Relaxed structures: BiGaO3

In BiGaO3, one Bi atom in 8 was replaced by Zr or Cd. All runs used one cell of 40 atoms, in which the atoms and the lattice relaxed.

BiGaO3 (Pcca), relaxed in r2SCAN+D3(BJ):
{"group": "Pcca", "cell": {"a": 5.409, "b": 5.135, "c": 9.882}, "sites": [["Bi", "4d", 0.25, 0, 0.3874], ["Ga", "4e", 0.25, 0.5, 0.1416], ["O", "4c", 0, 0.3621, 0.75], ["O", "8f", 0.096, 0.2309, 0.0515]]}

Zr substituting for Bi in BiGaO3 (Pcca), 1 in 8, spin-polarized, relaxed in r2SCAN:
40
Lattice="-5.475 -5.037 0 5.4743 -5.0384 0 -0.0003 -5.0377 9.9859" pbc="T T T"
O 0.522 -8.857 0.56
O 2.214 -6.257 0.56
O -3.185 -6.123 0.667
O 0.447 -3.952 0.667
Zr -1.369 -5.038 0.996
Bi 4.106 -5.038 1.132
Ga 1.369 -2.519 1.432
Ga 1.368 -7.557 1.595
O -0.531 -6.496 2.271
O -2.207 -3.579 2.271
O -2.835 -8.345 2.538
O 0.097 -1.73 2.538
Ga 4.231 -7.609 3.53
Ga -1.495 -7.505 3.53
Bi 1.378 -10.021 3.867
Bi 1.358 -5.093 3.867
O -0.559 -8.855 4.381
O 3.295 -6.259 4.381
O -2.296 -6.227 4.575
O -0.441 -3.848 4.575
O 0.522 -11.219 5.477
O -3.26 -8.932 5.477
O 2.222 -8.886 5.528
O 0.515 -6.227 5.528
Bi -1.369 -10.075 6.024
Bi -1.369 -5.038 6.122
Ga -4.106 -7.556 6.366
Ga 1.368 -7.557 6.464
O 0.051 -13.313 7.51
O -0.014 -8.262 7.503
O 2.75 -6.851 7.503
O -2.79 -6.838 7.51
Ga -1.346 -12.608 8.54
Ga -1.393 -7.542 8.54
Bi 1.358 -10.125 8.927
Bi -4.096 -10.025 8.927
O -0.55 -11.205 9.406
O -2.188 -8.945 9.406
O 3.256 -8.876 9.513
O -0.519 -6.237 9.513

Zr substituting for Bi in BiGaO3 (Pcca), 1 in 8, spin-polarized, relaxed in PBEsol:
40
Lattice="-5.4594 -5.0491 0 5.4533 -5.0445 0 -0.0031 -5.0468 9.917" pbc="T T T"
O 0.497 -8.869 0.559
O 2.222 -6.27 0.559
O -3.161 -6.129 0.68
O 0.427 -3.966 0.68
Zr -1.367 -5.047 0.989
Bi 4.089 -5.045 1.156
Ga 1.363 -2.523 1.41
Ga 1.359 -7.57 1.587
O -0.493 -6.505 2.261
O -2.241 -3.589 2.261
O -2.816 -8.381 2.51
O 0.082 -1.713 2.51
Ga 4.198 -7.619 3.513
Ga -1.479 -7.52 3.513
Bi 1.367 -10.038 3.812
Bi 1.352 -5.101 3.812
O -0.546 -8.877 4.353
O 3.265 -6.262 4.353
O -2.309 -6.25 4.546
O -0.425 -3.845 4.546
O 0.503 -11.234 5.446
O -3.244 -8.955 5.446
O 2.23 -8.894 5.476
O 0.489 -6.245 5.476
Bi -1.37 -10.094 6.014
Bi -1.367 -5.047 6.092
Ga -4.097 -7.572 6.309
Ga 1.359 -7.57 6.403
O -0.014 -8.31 7.45
O 2.733 -6.83 7.45
O 0.048 -13.37 7.465
O -2.788 -6.819 7.465
Ga -1.351 -12.635 8.487
Ga -1.389 -7.553 8.487
Bi 1.356 -10.144 8.845
Bi -4.096 -10.044 8.845
O -0.556 -11.224 9.341
O -2.185 -8.965 9.341
O 3.216 -8.889 9.446
O -0.497 -6.25 9.446

Zr substituting for Bi in BiGaO3 (Pcca), 1 in 8, spin-polarized, relaxed in r2SCAN+D3(BJ):
40
Lattice="-5.4527 -5.033 0 5.4519 -5.0343 0 -0.0004 -5.0336 9.9029" pbc="T T T"
O 0.513 -8.847 0.552
O 2.211 -6.254 0.552
O -3.17 -6.116 0.66
O 0.443 -3.951 0.66
Zr -1.363 -5.033 0.991
Bi 4.089 -5.034 1.146
Ga 1.363 -2.517 1.409
Ga 1.362 -7.551 1.586
O -0.519 -6.494 2.257
O -2.208 -3.573 2.257
O -2.819 -8.337 2.516
O 0.092 -1.73 2.516
Ga 4.209 -7.601 3.514
Ga -1.484 -7.501 3.514
Bi 1.369 -10.011 3.816
Bi 1.355 -5.09 3.816
O -0.55 -8.851 4.355
O 3.275 -6.25 4.355
O -2.296 -6.223 4.542
O -0.431 -3.844 4.542
O 0.514 -11.205 5.432
O -3.242 -8.929 5.432
O 2.223 -8.876 5.469
O 0.502 -6.225 5.469
Bi -1.364 -10.067 6.002
Bi -1.363 -5.033 6.082
Ga -4.09 -7.55 6.301
Ga 1.362 -7.551 6.396
O 0.052 -13.305 7.448
O -0.012 -8.256 7.439
O -2.78 -6.829 7.448
O 2.737 -6.845 7.439
Ga -1.341 -12.601 8.476
Ga -1.386 -7.534 8.476
Bi 1.359 -10.118 8.834
Bi -4.087 -10.016 8.834
O -0.543 -11.194 9.321
O -2.184 -8.94 9.321
O 3.236 -8.868 9.443
O -0.511 -6.233 9.443

Cd substituting for Bi in BiGaO3 (Pcca), 1 in 8, relaxed in r2SCAN:
40
Lattice="-5.4448 -5.1722 0 5.3752 -5.0988 0 -0.0348 -5.1355 9.8938" pbc="T T T"
O 0.444 -9.083 0.544
O 2.156 -6.305 0.544
O -3.244 -6.312 0.645
O 0.469 -3.977 0.645
Bi 4.023 -5.108 1.067
Cd -1.387 -5.145 1.177
Ga 1.3 -7.694 1.398
Ga 1.335 -2.559 1.41
O 2.687 -8.492 2.429
O -0.086 -6.896 2.429
O -2.766 -8.471 2.497
O -0.009 -1.819 2.497
Ga -1.399 -7.694 3.504
Ga 4 -7.694 3.504
Bi 1.307 -10.273 3.815
Bi 1.294 -5.115 3.815
O -0.572 -9.08 4.398
O -2.218 -6.327 4.424
O 3.173 -6.308 4.398
O -0.556 -3.962 4.424
O 0.441 -11.458 5.433
O -3.285 -9.102 5.433
O 2.118 -9.073 5.458
O 0.483 -6.315 5.458
Bi -1.422 -10.28 6.011
Bi -1.387 -5.145 6.078
Ga -4.11 -7.731 6.349
Ga 1.3 -7.694 6.37
O -0.077 -13.62 7.376
O -0.072 -8.412 7.421
O 2.673 -6.976 7.421
O -2.767 -6.94 7.376
Ga -1.389 -12.869 8.487
Ga -1.455 -7.691 8.487
Bi -3.995 -10.319 8.873
Bi 1.151 -10.241 8.873
O -0.544 -11.498 9.325
O -2.3 -9.062 9.325
O 3.162 -9.042 9.379
O -0.561 -6.346 9.379

Cd substituting for Bi in BiGaO3 (Pcca), 1 in 8, relaxed in PBEsol:
40
Lattice="-5.4341 -5.1747 0 5.3684 -5.1053 0 -0.0329 -5.14 9.8294" pbc="T T T"
O 0.428 -9.088 0.541
O 2.174 -6.315 0.541
O -3.226 -6.308 0.649
O 0.46 -3.989 0.649
Bi 4.018 -5.114 1.088
Cd -1.383 -5.149 1.161
Ga 1.301 -7.701 1.38
Ga 1.334 -2.561 1.39
O 2.676 -8.53 2.421
O -0.074 -6.873 2.421
O -2.753 -8.504 2.475
O -0.013 -1.794 2.475
Ga -1.391 -7.698 3.486
Ga 3.993 -7.704 3.486
Bi 1.313 -10.283 3.767
Bi 1.289 -5.12 3.767
O -0.55 -9.09 4.362
O -2.227 -6.338 4.401
O 3.152 -6.312 4.362
O -0.539 -3.959 4.401
O 0.429 -11.47 5.401
O -3.261 -9.107 5.401
O 2.133 -9.083 5.425
O 0.469 -6.32 5.425
Bi -1.416 -10.289 5.991
Bi -1.383 -5.149 6.059
Ga -4.1 -7.736 6.303
Ga 1.301 -7.701 6.319
O -0.065 -13.667 7.337
O -2.767 -6.911 7.337
O -0.072 -8.449 7.37
O 2.674 -6.954 7.37
Ga -1.381 -12.884 8.438
Ga -1.451 -7.694 8.438
Bi -3.998 -10.33 8.794
Bi 1.166 -10.248 8.794
O -0.527 -11.512 9.268
O -2.305 -9.066 9.268
O 3.141 -9.055 9.313
O -0.539 -6.348 9.313

Cd substituting for Bi in BiGaO3 (Pcca), 1 in 8, relaxed in r2SCAN+D3(BJ):
40
Lattice="-5.4276 -5.1699 0 5.352 -5.0901 0 -0.0378 -5.13 9.8047" pbc="T T T"
O 0.428 -9.074 0.537
O 2.154 -6.296 0.537
O -3.23 -6.307 0.632
O 0.46 -3.973 0.632
Bi 4.005 -5.1 1.081
Cd -1.385 -5.14 1.179
Ga 1.291 -7.685 1.375
Ga 1.329 -2.555 1.382
O 2.671 -8.486 2.407
O -0.089 -6.884 2.407
O -2.758 -8.464 2.47
O -0.012 -1.815 2.47
Ga -1.398 -7.686 3.479
Ga 3.979 -7.684 3.479
Bi 1.297 -10.262 3.762
Bi 1.284 -5.108 3.762
O -0.57 -9.072 4.362
O -2.219 -6.321 4.39
O 3.151 -6.298 4.362
O -0.551 -3.959 4.39
O 0.427 -11.445 5.38
O -3.273 -9.095 5.38
O 2.11 -9.063 5.404
O 0.471 -6.307 5.404
Bi -1.423 -10.27 5.975
Bi -1.385 -5.14 6.042
Ga -4.099 -7.725 6.286
Ga 1.291 -7.685 6.303
O -0.083 -13.61 7.315
O -2.764 -6.93 7.315
O -0.077 -8.405 7.356
O 2.658 -6.965 7.356
Ga -1.392 -12.857 8.423
Ga -1.454 -7.683 8.423
Bi -3.993 -10.311 8.774
Bi 1.146 -10.229 8.774
O -0.54 -11.486 9.246
O -2.306 -9.054 9.246
O 3.137 -9.034 9.299
O -0.555 -6.336 9.299
